Relaxed structures from a DFT study of Al on W's site in WSe2 (P63/mmc)

They can include metastable forms and reference structures, such as a clean host or a free molecule. Learned potentials proposed many of the starting structures, and made any amorphous part.

A periodic cell (AlSe36W17, charge -1), relaxed in r2SCAN+rVV10:
54
Lattice="9.9001 0 0 4.95 8.5737 0 0 0 13.1509" pbc="T T T"
Se 4.936 0.948 1.609
Se 3.311 3.832 1.624
Se 6.617 3.826 1.626
Se 4.965 6.71 1.64
Se 8.295 6.678 1.554
Se 11.526 6.659 1.575
Se 1.679 0.91 1.664
Se 8.209 0.921 1.671
Se 9.884 3.838 1.669
W 3.354 1.94 3.283
W 6.511 1.919 3.284
Al 9.92 1.915 3.289
W 4.962 4.787 3.284
W 11.588 4.824 3.284
W 8.216 4.873 3.284
W 6.715 7.528 3.283
W 13.114 7.528 3.283
W 9.893 7.593 3.282
Se 1.683 0.907 4.904
Se 8.207 0.918 4.898
Se 3.31 3.829 4.944
Se 6.618 3.824 4.94
Se 9.886 3.841 4.904
Se 4.965 6.712 4.926
Se 4.936 0.946 4.955
Se 8.295 6.679 5.012
Se 11.526 6.659 4.99
Se 3.296 1.905 8.197
Se 6.599 1.903 8.196
Se 9.898 1.903 8.196
Se 4.948 4.762 8.199
Se 8.249 4.761 8.198
Se 11.547 4.759 8.196
Se 6.597 7.621 8.199
Se 9.899 7.623 8.203
Se 13.198 7.621 8.197
W 1.654 0.958 9.86
W 4.954 0.963 9.861
W 8.254 0.957 9.86
W 3.302 3.814 9.86
W 6.605 3.814 9.86
W 9.905 3.814 9.86
W 4.954 6.674 9.86
W 8.253 6.672 9.86
W 11.558 6.67 9.86
Se 3.296 1.904 11.525
Se 6.6 1.903 11.524
Se 9.898 1.903 11.524
Se 4.948 4.761 11.521
Se 8.249 4.759 11.522
Se 11.547 4.76 11.523
Se 6.598 7.622 11.523
Se 9.901 7.62 11.518
Se 13.198 7.621 11.524

A periodic cell (AlSe36W17, charge -1, atomic moments summing to 1.7 μB), relaxed in r2SCAN+rVV10:
54
Lattice="9.9001 0 0 4.95 8.5737 0 0 0 13.1509" pbc="T T T"
Se 4.964 0.933 1.562
Se 6.611 3.814 1.637
Se 4.956 6.672 1.635
Se 8.279 6.691 1.571
Se 11.538 6.698 1.565
Se 1.683 0.923 1.661
Se 8.238 0.946 1.672
Se 3.271 3.796 1.652
Se 9.892 3.865 1.659
W 3.407 1.854 3.285
W 6.498 1.886 3.284
Al 9.929 1.934 3.286
W 4.941 4.756 3.284
W 8.211 4.869 3.284
W 11.56 4.883 3.284
W 6.664 7.534 3.284
W 13.14 7.54 3.285
W 9.907 7.629 3.284
Se 1.684 0.922 4.908
Se 8.239 0.944 4.898
Se 3.271 3.797 4.917
Se 6.612 3.814 4.93
Se 9.892 3.864 4.911
Se 4.957 6.671 4.935
Se 4.965 0.932 5.007
Se 8.279 6.691 4.998
Se 11.538 6.697 5.003
Se 3.296 1.903 8.197
Se 6.6 1.903 8.196
Se 9.898 1.904 8.196
Se 4.947 4.761 8.198
Se 8.248 4.76 8.197
Se 11.547 4.76 8.196
Se 6.596 7.62 8.198
Se 9.899 7.622 8.203
Se 13.199 7.622 8.196
W 1.654 0.957 9.859
W 4.955 0.961 9.86
W 8.255 0.957 9.859
W 3.302 3.813 9.859
W 6.604 3.813 9.859
W 9.904 3.815 9.86
W 4.953 6.673 9.86
W 8.252 6.671 9.859
W 11.558 6.671 9.859
Se 3.295 1.903 11.524
Se 6.601 1.903 11.524
Se 9.898 1.903 11.523
Se 4.947 4.76 11.521
Se 8.248 4.759 11.521
Se 11.548 4.76 11.522
Se 6.597 7.621 11.522
Se 9.9 7.619 11.517
Se 13.199 7.622 11.523

A periodic cell (AlSe36W17, charge +1), relaxed in r2SCAN+rVV10:
54
Lattice="9.9001 0 0 4.95 8.5737 0 0 0 13.1509" pbc="T T T"
Se 8.292 6.697 1.526
Se 4.975 0.93 1.562
Se 6.628 3.811 1.641
Se 4.963 6.682 1.636
Se 11.545 6.709 1.56
Se 1.71 0.905 1.663
Se 8.257 0.953 1.673
Se 3.262 3.79 1.659
Se 9.894 3.893 1.665
W 3.433 1.839 3.289
W 6.512 1.885 3.284
Al 9.951 1.94 3.294
W 4.952 4.762 3.288
W 8.192 4.929 3.29
W 11.565 4.92 3.286
W 6.703 7.488 3.286
W 13.148 7.545 3.291
W 9.906 7.626 3.288
Se 1.71 0.907 4.913
Se 8.257 0.951 4.904
Se 3.261 3.791 4.916
Se 6.626 3.81 4.934
Se 9.893 3.897 4.915
Se 4.964 6.683 4.939
Se 4.978 0.931 5.013
Se 8.292 6.697 5.05
Se 11.543 6.707 5.015
Se 3.31 1.911 8.199
Se 6.612 1.911 8.199
Se 9.913 1.912 8.197
Se 4.958 4.768 8.199
Se 8.26 4.767 8.201
Se 11.562 4.768 8.199
Se 6.609 7.628 8.203
Se 9.913 7.631 8.207
Se 13.212 7.628 8.2
W 1.665 0.965 9.862
W 4.965 0.969 9.862
W 8.269 0.965 9.861
W 3.315 3.821 9.861
W 6.614 3.819 9.862
W 9.916 3.82 9.86
W 4.963 6.678 9.861
W 8.265 6.679 9.861
W 11.57 6.676 9.861
Se 3.31 1.912 11.524
Se 6.612 1.911 11.523
Se 9.912 1.913 11.525
Se 4.959 4.767 11.524
Se 8.261 4.767 11.52
Se 11.561 4.768 11.523
Se 6.609 7.627 11.521
Se 9.915 7.627 11.516
Se 13.212 7.628 11.523

A periodic cell (AlSe36W17, atomic moments summing to 0.8 μB), relaxed in r2SCAN+rVV10:
54
Lattice="9.9001 0 0 4.95 8.5737 0 0 0 13.1509" pbc="T T T"
Se 8.287 6.689 1.535
Se 4.952 0.935 1.581
Se 3.283 3.805 1.644
Se 6.619 3.812 1.632
Se 4.957 6.691 1.631
Se 11.53 6.685 1.575
Se 1.693 0.902 1.659
Se 8.229 0.938 1.671
Se 9.879 3.874 1.661
W 3.39 1.877 3.284
W 6.506 1.894 3.284
Al 9.94 1.937 3.287
W 4.957 4.771 3.284
W 8.19 4.905 3.285
W 11.568 4.864 3.284
W 6.695 7.496 3.283
W 13.136 7.541 3.284
W 9.888 7.614 3.284
Se 1.694 0.901 4.909
Se 8.228 0.937 4.898
Se 3.284 3.806 4.924
Se 6.618 3.811 4.937
Se 9.88 3.875 4.911
Se 4.958 6.691 4.936
Se 4.953 0.934 4.988
Se 8.286 6.69 5.033
Se 11.53 6.684 4.993
Se 3.296 1.904 8.198
Se 6.599 1.903 8.198
Se 9.898 1.903 8.197
Se 4.946 4.761 8.2
Se 8.248 4.76 8.199
Se 11.547 4.76 8.197
Se 6.596 7.621 8.201
Se 9.899 7.623 8.204
Se 13.198 7.621 8.198
W 1.654 0.958 9.86
W 4.954 0.962 9.86
W 8.255 0.957 9.86
W 3.303 3.813 9.86
W 6.604 3.814 9.86
W 9.905 3.814 9.859
W 4.953 6.672 9.86
W 8.252 6.671 9.86
W 11.558 6.67 9.859
Se 3.296 1.904 11.522
Se 6.599 1.903 11.521
Se 9.898 1.903 11.522
Se 4.947 4.76 11.519
Se 8.248 4.759 11.519
Se 11.547 4.76 11.521
Se 6.597 7.62 11.52
Se 9.901 7.619 11.515
Se 13.198 7.621 11.521

A periodic cell (AlSe36W17, charge -3), relaxed in r2SCAN+rVV10:
54
Lattice="9.9001 0 0 4.95 8.5737 0 0 0 13.1509" pbc="T T T"
Se 4.965 0.94 1.562
Se 3.281 3.802 1.644
Se 6.603 3.822 1.631
Se 4.96 6.662 1.636
Se 8.273 6.688 1.6
Se 11.545 6.696 1.571
Se 1.665 0.937 1.667
Se 8.246 0.953 1.675
Se 9.895 3.848 1.661
W 3.396 1.863 3.285
W 6.495 1.899 3.282
Al 9.921 1.928 3.285
W 4.943 4.756 3.284
W 8.227 4.839 3.282
W 11.558 4.865 3.283
W 13.149 7.534 3.287
W 6.648 7.559 3.287
W 9.911 7.632 3.284
Se 1.671 0.934 4.905
Se 8.247 0.949 4.894
Se 3.281 3.803 4.925
Se 6.606 3.822 4.932
Se 9.895 3.841 4.905
Se 4.959 6.66 4.939
Se 4.966 0.94 5.006
Se 8.274 6.687 4.969
Se 11.544 6.694 4.999
Se 3.297 1.903 8.19
Se 6.603 1.9 8.189
Se 9.899 1.906 8.192
Se 4.948 4.761 8.19
Se 8.248 4.76 8.193
Se 11.547 4.761 8.191
Se 6.595 7.618 8.191
Se 9.9 7.621 8.196
Se 13.199 7.624 8.188
W 1.656 0.954 9.857
W 4.955 0.962 9.86
W 8.254 0.957 9.859
W 3.303 3.813 9.859
W 6.603 3.81 9.859
W 9.903 3.818 9.862
W 4.951 6.673 9.86
W 8.251 6.671 9.86
W 11.559 6.671 9.859
Se 3.296 1.903 11.529
Se 6.602 1.901 11.532
Se 9.9 1.903 11.527
Se 4.948 4.761 11.529
Se 8.245 4.761 11.527
Se 11.548 4.762 11.528
Se 6.596 7.621 11.528
Se 9.9 7.621 11.523
Se 13.198 7.625 11.529

A periodic cell (AlSe36W17, charge -2, atomic moments summing to 0.8 μB), relaxed in r2SCAN+rVV10:
54
Lattice="9.9001 0 0 4.95 8.5737 0 0 0 13.1509" pbc="T T T"
Se 4.949 0.944 1.591
Se 3.299 3.818 1.628
Se 6.607 3.824 1.629
Se 4.961 6.69 1.643
Se 8.284 6.679 1.575
Se 11.534 6.67 1.577
Se 1.676 0.924 1.662
Se 8.231 0.941 1.676
Se 9.887 3.841 1.662
W 3.371 1.909 3.284
W 6.507 1.911 3.283
Al 9.934 1.932 3.287
W 4.95 4.768 3.284
W 11.579 4.834 3.284
W 8.216 4.856 3.283
W 6.69 7.546 3.285
W 13.125 7.54 3.284
W 9.897 7.604 3.284
Se 1.679 0.921 4.907
Se 8.232 0.939 4.893
Se 3.299 3.819 4.939
Se 6.608 3.824 4.937
Se 9.888 3.84 4.908
Se 4.961 6.688 4.927
Se 4.949 0.942 4.976
Se 8.284 6.678 4.993
Se 11.534 6.67 4.991
Se 3.296 1.903 8.194
Se 6.6 1.902 8.194
Se 9.898 1.904 8.194
Se 4.947 4.762 8.195
Se 8.249 4.76 8.195
Se 11.546 4.76 8.194
Se 6.596 7.62 8.195
Se 9.899 7.622 8.2
Se 13.198 7.622 8.193
W 1.655 0.956 9.859
W 4.954 0.962 9.861
W 8.254 0.957 9.86
W 3.302 3.813 9.86
W 6.604 3.812 9.859
W 9.904 3.815 9.86
W 4.953 6.673 9.86
W 8.252 6.671 9.86
W 11.558 6.67 9.859
Se 3.295 1.903 11.527
Se 6.601 1.902 11.527
Se 9.898 1.903 11.525
Se 4.948 4.761 11.524
Se 8.247 4.759 11.524
Se 11.547 4.76 11.525
Se 6.597 7.621 11.524
Se 9.9 7.62 11.52
Se 13.198 7.623 11.526

A periodic cell (AlSe76W37, charge -1, atomic moments summing to 1.7 μB), relaxed in r2SCAN+rVV10:
114
Lattice="-11.5501 -8.5737 0 -13.2001 5.7158 0 -6.6001 0 -13.1509" pbc="T T T"
Se -26.358 -1.935 -11.557
Se -16.504 -1.853 -11.56
Se -16.468 -7.644 -11.485
Se -24.747 -4.775 -11.524
Se -21.448 -4.774 -11.521
Se -14.883 -4.784 -11.5
Se -18.149 -4.715 -11.485
Se -23.093 -1.912 -11.526
Se -19.808 -1.869 -11.546
Se -13.22 -1.92 -11.526
Se -9.938 -1.932 -11.538
Se -24.769 0.936 -11.53
Se -11.588 0.932 -11.544
Se -8.283 0.93 -11.486
Se -21.469 0.956 -11.53
Se -18.162 0.966 -11.521
Se -14.856 0.952 -11.53
Se -19.813 3.807 -11.528
Se -16.483 3.791 -11.546
Al -18.15 -6.672 -9.863
W -14.745 -6.728 -9.863
W -26.398 -3.818 -9.863
W -23.097 -3.82 -9.863
W -13.212 -3.823 -9.863
W -19.852 -3.727 -9.864
W -16.495 -3.686 -9.863
W -24.749 -0.97 -9.863
W -11.573 -0.963 -9.863
W -8.297 -1.024 -9.863
W -21.449 -0.941 -9.863
W -18.149 -0.944 -9.863
W -14.866 -0.948 -9.863
W -23.13 1.893 -9.863
W -19.823 1.911 -9.863
W -16.494 1.911 -9.863
W -13.21 1.89 -9.863
W -9.984 1.883 -9.863
W -18.125 4.67 -9.863
Se -16.467 -7.644 -8.241
Se -21.447 -4.774 -8.206
Se -14.883 -4.784 -8.227
Se -11.569 -4.78 -8.197
Se -18.15 -4.715 -8.242
Se -26.358 -1.935 -8.169
Se -23.093 -1.912 -8.201
Se -19.808 -1.869 -8.181
Se -16.504 -1.853 -8.166
Se -13.22 -1.92 -8.2
Se -9.938 -1.933 -8.189
Se -11.587 0.932 -8.182
Se -8.283 0.93 -8.241
Se -21.469 0.956 -8.197
Se -18.162 0.966 -8.205
Se -14.856 0.952 -8.196
Se -19.812 3.807 -8.198
Se -16.484 3.792 -8.181
Se -13.197 3.799 -8.202
Se -18.148 -6.668 -4.957
Se -14.848 -6.668 -4.953
Se -23.1 -3.809 -4.951
Se -19.8 -3.81 -4.955
Se -16.499 -3.811 -4.955
Se -13.199 -3.812 -4.952
Se -9.9 -3.811 -4.95
Se -21.451 -0.952 -4.95
Se -18.15 -0.952 -4.951
Se -14.848 -0.952 -4.951
Se -11.549 -0.952 -4.952
Se -8.249 -0.952 -4.955
Se -4.949 -0.951 -4.954
Se -19.8 1.905 -4.952
Se -16.5 1.906 -4.951
Se -13.2 1.907 -4.951
Se -9.899 1.906 -4.955
Se -11.549 -6.667 -4.948
Se -14.849 4.765 -4.949
W -13.2 -7.62 -3.285
W -21.45 -4.762 -3.288
W -18.149 -4.763 -3.291
W -14.849 -4.763 -3.287
W -11.55 -4.763 -3.284
W -8.25 -4.763 -3.286
W -23.1 -1.905 -3.284
W -19.801 -1.905 -3.287
W -16.499 -1.906 -3.289
W -13.199 -1.906 -3.287
W -9.898 -1.905 -3.288
W -6.599 -1.905 -3.288
W -18.15 0.953 -3.287
W -14.849 0.953 -3.287
W -11.549 0.954 -3.289
W -8.249 0.954 -3.291
W -4.949 0.954 -3.289
W -16.5 3.812 -3.287
W -13.199 3.812 -3.286
Se -14.85 -6.668 -1.621
Se -11.549 -6.668 -1.618
Se -23.099 -3.81 -1.62
Se -19.799 -3.811 -1.625
Se -16.5 -3.811 -1.624
Se -13.2 -3.811 -1.62
Se -9.899 -3.81 -1.62
Se -6.6 -3.81 -1.622
Se -21.449 -0.953 -1.62
Se -18.149 -0.953 -1.624
Se -14.85 -0.953 -1.624
Se -11.549 -0.952 -1.625
Se -8.248 -0.951 -1.626
Se -4.95 -0.951 -1.624
Se -16.5 1.906 -1.623
Se -13.199 1.906 -1.623
Se -9.899 1.905 -1.625
Se -6.599 1.907 -1.626
Se -14.85 4.765 -1.62

A periodic cell (AlSe76W37, charge +1), relaxed in r2SCAN+rVV10:
114
Lattice="-11.5501 -8.5737 0 -13.2001 5.7158 0 -6.6001 0 -13.1509" pbc="T T T"
Se -26.335 -1.935 -11.564
Se -16.492 -1.835 -11.57
Se -16.467 3.79 -11.55
Se -16.433 -7.648 -11.488
Se -24.736 -4.771 -11.527
Se -21.437 -4.764 -11.531
Se -14.896 -4.789 -11.49
Se -18.136 -4.69 -11.49
Se -23.085 -1.905 -11.523
Se -19.799 -1.863 -11.543
Se -13.211 -1.919 -11.531
Se -9.929 -1.93 -11.533
Se -24.764 0.946 -11.532
Se -11.575 0.94 -11.54
Se -8.267 0.939 -11.488
Se -21.459 0.961 -11.535
Se -18.159 0.973 -11.521
Se -14.846 0.955 -11.525
Se -19.798 3.822 -11.53
Al -18.13 -6.656 -9.859
W -14.714 -6.749 -9.862
W -26.388 -3.812 -9.862
W -23.083 -3.822 -9.862
W -13.21 -3.818 -9.862
W -19.856 -3.727 -9.862
W -16.507 -3.651 -9.862
W -24.744 -0.956 -9.862
W -14.853 -0.956 -9.862
W -11.568 -0.959 -9.863
W -8.292 -1.002 -9.863
W -21.44 -0.934 -9.863
W -18.134 -0.939 -9.862
W -23.113 1.888 -9.863
W -19.821 1.926 -9.863
W -16.493 1.916 -9.862
W -13.197 1.904 -9.862
W -9.962 1.896 -9.863
W -18.103 4.665 -9.862
Se -16.433 -7.648 -8.236
Se -21.437 -4.764 -8.195
Se -14.895 -4.79 -8.234
Se -11.563 -4.769 -8.193
Se -18.137 -4.69 -8.233
Se -26.335 -1.935 -8.161
Se -23.084 -1.906 -8.202
Se -19.799 -1.863 -8.182
Se -13.21 -1.919 -8.194
Se -9.929 -1.93 -8.193
Se -16.492 -1.834 -8.153
Se -11.575 0.94 -8.185
Se -8.268 0.939 -8.237
Se -21.459 0.961 -8.191
Se -18.159 0.974 -8.203
Se -14.846 0.955 -8.199
Se -19.799 3.822 -8.196
Se -16.468 3.79 -8.175
Se -13.186 3.803 -8.197
Se -18.148 -6.668 -4.954
Se -14.848 -6.669 -4.95
Se -19.799 -3.81 -4.952
Se -16.499 -3.81 -4.952
Se -13.201 -3.812 -4.95
Se -11.549 -0.952 -4.95
Se -8.25 -0.952 -4.952
Se -4.949 -0.953 -4.95
Se -9.899 1.905 -4.952
Se -11.549 -6.668 -4.946
Se -23.1 -3.81 -4.949
Se -9.9 -3.811 -4.949
Se -21.451 -0.952 -4.949
Se -18.15 -0.952 -4.949
Se -14.849 -0.952 -4.949
Se -19.801 1.906 -4.95
Se -16.5 1.906 -4.949
Se -13.2 1.907 -4.949
Se -14.85 4.764 -4.947
W -13.199 -7.62 -3.284
W -21.45 -4.763 -3.288
W -18.149 -4.763 -3.29
W -14.85 -4.763 -3.287
W -11.55 -4.763 -3.285
W -8.251 -4.763 -3.286
W -23.099 -1.905 -3.284
W -19.8 -1.905 -3.287
W -16.499 -1.905 -3.288
W -13.2 -1.906 -3.288
W -9.899 -1.905 -3.288
W -6.6 -1.905 -3.287
W -18.15 0.954 -3.286
W -14.85 0.954 -3.287
W -11.549 0.954 -3.288
W -8.249 0.954 -3.29
W -4.948 0.953 -3.288
W -16.5 3.812 -3.286
W -13.199 3.811 -3.286
Se -14.85 -6.669 -1.622
Se -11.548 -6.667 -1.62
Se -23.099 -3.81 -1.623
Se -19.799 -3.811 -1.626
Se -16.5 -3.811 -1.625
Se -13.2 -3.81 -1.623
Se -9.9 -3.809 -1.622
Se -6.602 -3.811 -1.623
Se -21.449 -0.953 -1.622
Se -18.149 -0.952 -1.625
Se -14.85 -0.953 -1.624
Se -11.55 -0.952 -1.626
Se -8.249 -0.951 -1.626
Se -4.95 -0.951 -1.624
Se -16.5 1.905 -1.624
Se -13.199 1.906 -1.624
Se -9.899 1.905 -1.626
Se -6.599 1.906 -1.627
Se -14.85 4.764 -1.621

A periodic cell (AlSe76W37, atomic moments summing to 0.9 μB), relaxed in r2SCAN+rVV10:
114
Lattice="-11.5501 -8.5737 0 -13.2001 5.7158 0 -6.6001 0 -13.1509" pbc="T T T"
Se -16.511 -1.866 -11.551
Se -9.957 -1.941 -11.551
Se -16.475 3.775 -11.556
Se -16.47 -7.657 -11.486
Se -24.747 -4.772 -11.522
Se -21.452 -4.774 -11.526
Se -14.884 -4.781 -11.518
Se -18.167 -4.72 -11.482
Se -26.374 -1.934 -11.545
Se -23.103 -1.907 -11.526
Se -19.819 -1.864 -11.546
Se -13.226 -1.92 -11.526
Se -24.777 0.939 -11.529
Se -14.86 0.946 -11.528
Se -11.595 0.929 -11.549
Se -8.305 0.919 -11.488
Se -21.471 0.96 -11.53
Se -18.168 0.962 -11.525
Se -19.817 3.827 -11.51
Al -18.156 -6.67 -9.863
W -14.758 -6.691 -9.863
W -26.409 -3.828 -9.863
W -23.091 -3.816 -9.863
W -13.23 -3.826 -9.863
W -19.849 -3.725 -9.863
W -16.496 -3.717 -9.863
W -24.759 -0.965 -9.863
W -14.872 -0.955 -9.863
W -11.575 -0.965 -9.863
W -8.351 -1.027 -9.864
W -21.46 -0.94 -9.863
W -18.161 -0.945 -9.863
W -23.133 1.892 -9.863
W -19.823 1.912 -9.864
W -16.504 1.901 -9.863
W -13.21 1.889 -9.863
W -10.013 1.899 -9.864
W -18.079 4.679 -9.863
Se -16.47 -7.657 -8.24
Se -21.452 -4.774 -8.201
Se -14.884 -4.781 -8.209
Se -11.577 -4.777 -8.198
Se -18.167 -4.719 -8.244
Se -26.374 -1.934 -8.181
Se -23.103 -1.907 -8.2
Se -19.82 -1.864 -8.181
Se -16.511 -1.866 -8.176
Se -13.226 -1.92 -8.201
Se -9.957 -1.941 -8.176
Se -14.86 0.946 -8.198
Se -11.595 0.929 -8.178
Se -8.305 0.919 -8.239
Se -21.472 0.96 -8.197
Se -18.169 0.963 -8.202
Se -19.817 3.827 -8.217
Se -16.475 3.775 -8.17
Se -13.197 3.802 -8.205
Se -18.148 -6.668 -4.956
Se -14.848 -6.668 -4.953
Se -23.099 -3.809 -4.951
Se -19.799 -3.81 -4.954
Se -16.499 -3.81 -4.954
Se -13.2 -3.811 -4.95
Se -21.451 -0.952 -4.95
Se -18.15 -0.953 -4.951
Se -14.848 -0.953 -4.95
Se -11.549 -0.952 -4.95
Se -8.249 -0.952 -4.955
Se -4.949 -0.952 -4.953
Se -19.8 1.906 -4.952
Se -16.499 1.906 -4.951
Se -13.199 1.907 -4.95
Se -9.899 1.906 -4.954
Se -11.549 -6.667 -4.948
Se -9.9 -3.811 -4.949
Se -14.849 4.765 -4.949
W -13.2 -7.62 -3.285
W -21.45 -4.763 -3.288
W -18.149 -4.763 -3.29
W -14.849 -4.763 -3.287
W -11.55 -4.763 -3.284
W -8.25 -4.763 -3.287
W -23.099 -1.905 -3.285
W -19.8 -1.905 -3.288
W -16.499 -1.905 -3.288
W -13.199 -1.906 -3.287
W -9.898 -1.905 -3.288
W -6.599 -1.904 -3.289
W -18.15 0.953 -3.288
W -14.849 0.953 -3.287
W -11.549 0.954 -3.288
W -8.249 0.953 -3.291
W -4.948 0.954 -3.29
W -16.499 3.812 -3.287
W -13.199 3.812 -3.287
Se -14.85 -6.668 -1.622
Se -11.549 -6.668 -1.619
Se -23.099 -3.81 -1.622
Se -19.799 -3.811 -1.626
Se -16.499 -3.811 -1.625
Se -13.199 -3.81 -1.621
Se -9.899 -3.809 -1.621
Se -6.6 -3.81 -1.624
Se -21.449 -0.952 -1.621
Se -18.15 -0.952 -1.625
Se -14.85 -0.953 -1.624
Se -11.549 -0.952 -1.625
Se -8.248 -0.951 -1.626
Se -4.95 -0.951 -1.626
Se -16.499 1.906 -1.625
Se -13.199 1.907 -1.623
Se -9.898 1.905 -1.626
Se -6.599 1.906 -1.627
Se -14.85 4.765 -1.622

A periodic cell (AlSe76W37, atomic moments summing to 0.8 μB), relaxed in r2SCAN+rVV10:
114
Lattice="-11.5501 -8.5737 0 -13.2001 5.7158 0 -6.6001 0 -13.1509" pbc="T T T"
Se -26.371 -1.933 -11.551
Se -16.51 -1.865 -11.554
Se -9.955 -1.939 -11.55
Se -11.601 0.93 -11.55
Se -16.48 3.782 -11.554
Se -16.472 -7.653 -11.49
Se -24.752 -4.773 -11.525
Se -21.454 -4.775 -11.52
Se -14.879 -4.779 -11.51
Se -18.166 -4.72 -11.487
Se -23.102 -1.912 -11.528
Se -19.816 -1.865 -11.547
Se -13.224 -1.918 -11.527
Se -24.772 0.936 -11.529
Se -14.863 0.949 -11.53
Se -8.303 0.922 -11.487
Se -21.472 0.957 -11.531
Se -18.169 0.962 -11.523
Se -19.818 3.821 -11.515
Al -18.149 -6.663 -9.862
W -14.761 -6.708 -9.863
W -26.409 -3.823 -9.863
W -23.103 -3.817 -9.863
W -13.218 -3.822 -9.863
W -19.852 -3.721 -9.863
W -16.494 -3.709 -9.863
W -24.755 -0.968 -9.863
W -14.869 -0.951 -9.863
W -11.575 -0.962 -9.864
W -8.343 -1.03 -9.864
W -21.46 -0.942 -9.863
W -18.159 -0.949 -9.863
W -23.131 1.894 -9.864
W -19.826 1.909 -9.864
W -16.505 1.904 -9.863
W -13.215 1.891 -9.863
W -10.01 1.883 -9.864
W -18.094 4.678 -9.864
Se -16.472 -7.654 -8.237
Se -21.454 -4.775 -8.207
Se -14.879 -4.779 -8.217
Se -11.572 -4.78 -8.197
Se -18.165 -4.72 -8.239
Se -26.371 -1.933 -8.175
Se -23.102 -1.912 -8.198
Se -19.816 -1.865 -8.18
Se -16.509 -1.865 -8.173
Se -13.224 -1.918 -8.2
Se -9.955 -1.939 -8.177
Se -14.863 0.949 -8.197
Se -11.6 0.93 -8.177
Se -8.303 0.923 -8.24
Se -21.472 0.957 -8.196
Se -18.168 0.962 -8.204
Se -19.818 3.821 -8.212
Se -16.48 3.782 -8.173
Se -13.202 3.801 -8.202
Se -18.148 -6.668 -4.956
Se -14.849 -6.668 -4.951
Se -23.1 -3.809 -4.951
Se -19.8 -3.81 -4.953
Se -16.499 -3.811 -4.952
Se -21.451 -0.953 -4.95
Se -18.149 -0.953 -4.95
Se -11.55 -0.952 -4.95
Se -8.25 -0.952 -4.955
Se -4.949 -0.951 -4.953
Se -19.8 1.906 -4.952
Se -16.499 1.906 -4.95
Se -13.2 1.907 -4.95
Se -9.899 1.906 -4.955
Se -11.55 -6.668 -4.947
Se -13.2 -3.812 -4.949
Se -9.9 -3.811 -4.95
Se -14.849 -0.953 -4.95
Se -14.85 4.765 -4.948
W -13.2 -7.62 -3.284
W -21.45 -4.762 -3.288
W -18.149 -4.763 -3.29
W -14.849 -4.763 -3.286
W -11.549 -4.763 -3.284
W -8.249 -4.763 -3.288
W -23.099 -1.905 -3.285
W -19.8 -1.905 -3.288
W -16.499 -1.906 -3.288
W -13.199 -1.906 -3.286
W -9.898 -1.905 -3.289
W -6.599 -1.904 -3.289
W -18.149 0.954 -3.288
W -14.849 0.953 -3.287
W -11.549 0.954 -3.289
W -8.249 0.953 -3.292
W -4.949 0.954 -3.289
W -16.5 3.812 -3.287
W -13.199 3.812 -3.287
Se -14.85 -6.669 -1.621
Se -11.549 -6.668 -1.619
Se -23.099 -3.81 -1.622
Se -19.799 -3.811 -1.627
Se -16.5 -3.812 -1.624
Se -13.199 -3.811 -1.621
Se -9.898 -3.81 -1.623
Se -6.6 -3.81 -1.625
Se -21.449 -0.952 -1.623
Se -18.149 -0.952 -1.626
Se -14.85 -0.953 -1.624
Se -11.548 -0.951 -1.626
Se -8.249 -0.951 -1.627
Se -4.95 -0.951 -1.626
Se -16.499 1.906 -1.625
Se -13.199 1.907 -1.624
Se -9.899 1.906 -1.627
Se -6.6 1.906 -1.627
Se -14.85 4.764 -1.621
